Li2AuP (Cmcm)

This crystal was derived from K2AuP (Cmcm) by replacing K by Li.

Method
VASP relaxed the cell in PBE, with PBE PAW potentials (Li_sv, P, Au), a 520 eV cutoff, Gaussian smearing of 0.02 eV. A copy was also relaxed with the machine-learned potential PET-OMAD-S and PBE+D3 (Quantum ESPRESSO).

Computing times, on virtual CPUs of a shared server
Method | k-points | One run
PBE (VASP) | 5×5×5 | not given
PBE+D3 (Quantum ESPRESSO) | 5×5×5 | 1.8 min on 2 CPUs
r2SCAN (Quantum ESPRESSO) | 5×5×5 | 6.5 min on 2 CPUs
PET-OMAD-S | n/a | under 1 s on 1 CPU
One run is the wall time to compute the 8-atom cell from scratch, at fixed geometry with those k-points, plus any analysis of its bands, orbitals and charges, which differs between methods.

A machine-learned potential finds that this structure, once disturbed, distorts and gains at least 21 meV per atom. The formation energy's elemental references include orthorhombic P.

Structure
{"space_group": "Cmcm (No. 63)", "abc_angstrom": [7.631, 6.159, 5.777], "angles": [90, 90, 90], "sites": [["P", "4c", 0, 0.1882, 0.25], ["Li", "8g", 0.313, 0.3457, 0.25], ["Au", "4b", 0, 0.5, 0]]}

Stability
At 0 K, PBE+D3 finds it unstable, with imaginary vibration at the zone centre (down to 66i cm⁻¹).

Properties
Formation energy (eV/atom): PBE gives −0.605, PET-OMAD-S gives −0.583, PBE+D3 gives −0.579
Volume per atom (Å³): PBE gives 16.97, PET-OMAD-S gives 16.07, PBE+D3 gives 15.81
Highest TO phonon at Γ (cm⁻¹): PBE gives 421, PET-OMAD-S gives 425, PBE+D3 gives 466

It has no band gap in PBE.